Relaxed structures: MgLuZn

In MgLuZn, every Mg atom was replaced by Li, Ni, Ag or In. Each began in the structure of MgLuZn, and the atoms and the lattice relaxed within its symmetry.

MgLuZn (P-62m), relaxed in rMS-RPBEl (VASP):
{"group": "P-62m", "cell": {"a": 7.351, "c": 4.161}, "sites": [["Lu", "3f", 0, 0.586, 0], ["Mg", "3g", 0, 0.2475, 0.5], ["Zn", "1a", 0, 0, 0], ["Zn", "2d", "1/3", "2/3", 0.5]]}

MgLuZn (P-62m), relaxed in HISS (our DFT code) (doubtful: it relaxed to a cell whose proportions differ from the given one's by over 8%):
{"group": "P-62m", "cell": {"a": 7.618, "c": 3.929}, "sites": [["Lu", "3f", 0, 0.5868, 0], ["Mg", "3g", 0, 0.2503, 0.5], ["Zn", "1a", 0, 0, 0], ["Zn", "2d", "1/3", "2/3", 0.5]]}

MgLuZn (P-62m), relaxed in rev-vdW-DF2 (CP2K):
{"group": "P-62m", "cell": {"a": 7.326, "c": 4.136}, "sites": [["Lu", "3f", 0, 0.5831, 0], ["Mg", "3g", 0, 0.2462, 0.5], ["Zn", "1a", 0, 0, 0], ["Zn", "2d", "1/3", "2/3", 0.5]]}

LiLuZn (P-62m), relaxed in HISS (our DFT code):
{"group": "P-62m", "cell": {"a": 6.824, "c": 4.634}, "sites": [["Li", "3g", 0, 0.2335, 0.5], ["Lu", "3f", 0, 0.5701, 0], ["Zn", "1a", 0, 0, 0], ["Zn", "2d", "1/3", "2/3", 0.5]]}

LiLuZn (P-62m), relaxed in HSE06 (our DFT code):
{"group": "P-62m", "cell": {"a": 6.839, "c": 4.614}, "sites": [["Li", "3g", 0, 0.2337, 0.5], ["Lu", "3f", 0, 0.5708, 0], ["Zn", "1a", 0, 0, 0], ["Zn", "2d", "1/3", "2/3", 0.5]]}

NiLuZn (P-62m), relaxed in r2SCAN (our DFT code):
{"group": "P-62m", "cell": {"a": 6.821, "c": 3.724}, "sites": [["Lu", "3f", 0, 0.5962, 0], ["Ni", "3g", 0, 0.2389, 0.5], ["Zn", "1a", 0, 0, 0], ["Zn", "2d", "1/3", "2/3", 0.5]]}

NiLuZn (P-62m), relaxed in HISS (our DFT code):
{"group": "P-62m", "cell": {"a": 6.989, "c": 3.645}, "sites": [["Lu", "3f", 0, 0.6013, 0], ["Ni", "3g", 0, 0.2444, 0.5], ["Zn", "1a", 0, 0, 0], ["Zn", "2d", "1/3", "2/3", 0.5]]}

NiLuZn (P-62m), relaxed in HSE06 (our DFT code):
{"group": "P-62m", "cell": {"a": 6.984, "c": 3.676}, "sites": [["Lu", "3f", 0, 0.6004, 0], ["Ni", "3g", 0, 0.244, 0.5], ["Zn", "1a", 0, 0, 0], ["Zn", "2d", "1/3", "2/3", 0.5]]}

AgLuZn (P-62m), relaxed in r2SCAN (our DFT code):
{"group": "P-62m", "cell": {"a": 7.254, "c": 3.843}, "sites": [["Ag", "3g", 0, 0.2528, 0.5], ["Lu", "3f", 0, 0.5896, 0], ["Zn", "1a", 0, 0, 0], ["Zn", "2d", "1/3", "2/3", 0.5]]}

AgLuZn (P-62m), relaxed in HISS (our DFT code):
{"group": "P-62m", "cell": {"a": 7.353, "c": 3.878}, "sites": [["Ag", "3g", 0, 0.2516, 0.5], ["Lu", "3f", 0, 0.5887, 0], ["Zn", "1a", 0, 0, 0], ["Zn", "2d", "1/3", "2/3", 0.5]]}

AgLuZn (P-62m), relaxed in HSE06 (our DFT code):
{"group": "P-62m", "cell": {"a": 7.356, "c": 3.884}, "sites": [["Ag", "3g", 0, 0.2525, 0.5], ["Lu", "3f", 0, 0.5892, 0], ["Zn", "1a", 0, 0, 0], ["Zn", "2d", "1/3", "2/3", 0.5]]}

InLuZn (P-62m), relaxed in rMS-RPBEl (VASP):
{"group": "P-62m", "cell": {"a": 7.161, "c": 4.299}, "sites": [["In", "3g", 0, 0.2544, 0.5], ["Lu", "3f", 0, 0.5796, 0], ["Zn", "1a", 0, 0, 0], ["Zn", "2d", "1/3", "2/3", 0.5]]}

InLuZn (P-62m), relaxed in r2SCAN (our DFT code):
{"group": "P-62m", "cell": {"a": 7.096, "c": 4.34}, "sites": [["In", "3g", 0, 0.2551, 0.5], ["Lu", "3f", 0, 0.5787, 0], ["Zn", "1a", 0, 0, 0], ["Zn", "2d", "1/3", "2/3", 0.5]]}

InLuZn (P-62m), relaxed in HISS (our DFT code):
{"group": "P-62m", "cell": {"a": 7.114, "c": 4.393}, "sites": [["In", "3g", 0, 0.254, 0.5], ["Lu", "3f", 0, 0.5757, 0], ["Zn", "1a", 0, 0, 0], ["Zn", "2d", "1/3", "2/3", 0.5]]}

InLuZn (P-62m), relaxed in HSE06 (our DFT code):
{"group": "P-62m", "cell": {"a": 7.144, "c": 4.403}, "sites": [["In", "3g", 0, 0.2543, 0.5], ["Lu", "3f", 0, 0.5764, 0], ["Zn", "1a", 0, 0, 0], ["Zn", "2d", "1/3", "2/3", 0.5]]}

InLuZn (P-62m), relaxed in rev-vdW-DF2 (CP2K):
{"group": "P-62m", "cell": {"a": 7.159, "c": 4.29}, "sites": [["In", "3g", 0, 0.2558, 0.5], ["Lu", "3f", 0, 0.5821, 0], ["Zn", "1a", 0, 0, 0], ["Zn", "2d", "1/3", "2/3", 0.5]]}

InLuZn (P-62m), held on the lattice of MgLuZn, relaxed in PBEsol (our DFT code):
{"group": "P-62m", "cell": {"a": 7.257, "c": 4.101}, "sites": [["In", "3g", 0, 0.257, 0.5], ["Lu", "3f", 0, 0.5904, 0], ["Zn", "1a", 0, 0, 0], ["Zn", "2d", "1/3", "2/3", 0.5]]}

InLuZn (P-62m), held on the lattice of MgLuZn, relaxed in r2SCAN (our DFT code):
{"group": "P-62m", "cell": {"a": 7.401, "c": 4.035}, "sites": [["In", "3g", 0, 0.2589, 0.5], ["Lu", "3f", 0, 0.5961, 0], ["Zn", "1a", 0, 0, 0], ["Zn", "2d", "1/3", "2/3", 0.5]]}

InLuZn (P-62m), held on the lattice of MgLuZn, relaxed in HISS (our DFT code) (doubtful: it relaxed to a cell whose proportions differ from the given one's by over 8%):
{"group": "P-62m", "cell": {"a": 7.619, "c": 3.928}, "sites": [["In", "3g", 0, 0.2661, 0.5], ["Lu", "3f", 0, 0.6052, 0], ["Zn", "1a", 0, 0, 0], ["Zn", "2d", "1/3", "2/3", 0.5]]}

InLuZn (P-62m), held on the lattice of MgLuZn, relaxed in HSE06 (our DFT code):
{"group": "P-62m", "cell": {"a": 7.552, "c": 4.012}, "sites": [["In", "3g", 0, 0.2612, 0.5], ["Lu", "3f", 0, 0.6, 0], ["Zn", "1a", 0, 0, 0], ["Zn", "2d", "1/3", "2/3", 0.5]]}
